Crystal record: MgBeTe4 (P21/c)

The starting structure is that of MgO2 (Pa-3), with half of the Mg replaced by Be and O replaced by Te in one ordered arrangement.

How was it computed?
Structure relaxed by PBE in the program VASP. Also run on that structure: the hybrid HSE06@PBE (GPAW). Relaxed separately: the machine-learned potential PET-OMAD-S.

Computing times, on virtual CPUs of a shared server
Method | k-points | One run
PBE (VASP) | 4×4×4 | not given
rSCAN (VASP) | 4×4×4 | not given
HSE06@PBE (GPAW) | 2×2×2 | 1.7 min on 2 CPUs
PET-OMAD-S | n/a | under 1 s on 1 CPU
One run is the wall time to compute the 12-atom cell from scratch, at fixed geometry with those k-points, plus any analysis of its bands, orbitals and charges, which differs between methods.

A machine-learned potential finds that this structure, once disturbed, distorts and gains at least 22 meV per atom. Spin-orbit coupling is left out of the properties listed below, though the crystal holds Te.

Where are the atoms?
The crystal is monoclinic (P21/c). Its primitive cell in extended XYZ format, in Å:
12
Lattice="6.7816 0 0.0061 0 6.8418 0 0.0061 0 6.83" pbc="T T T"
Be 0.003 3.421 3.415
Be 0 0 0
Mg 3.391 3.421 0.003
Mg 3.394 0 3.418
Te 2.44 0.701 6.09
Te 0.671 5.945 2.555
Te 6.113 2.524 0.866
Te 4.35 4.122 4.161
Te 2.437 2.72 2.675
Te 0.674 4.318 5.97
Te 6.116 0.897 4.281
Te 4.347 6.141 0.746

Mg has 6 Te at 2.92 to 2.99 Å; Be has 6 Te at 2.64 to 2.79 Å.

What is known of its stability?
At 0 K, PET-OMAD-S finds no imaginary vibration at the zone centre.

What does the calculation predict?
Property | Method and value
Band gap (eV) | PBE gives 0.53, HSE06@PBE gives 1.04
Formation energy (eV/atom) | PBE gives −0.267, PET-OMAD-S gives −0.301
Volume per atom (Å³) | PBE gives 26.41, PET-OMAD-S gives 25.21
Bulk modulus (GPa) | PET-OMAD-S gives 50
Harmonic-mean electron mass (m_e) | PBE gives 0.318

In PBE the gap is nearly direct; the valence edge is mainly Te p; the conduction edge is mainly Te p.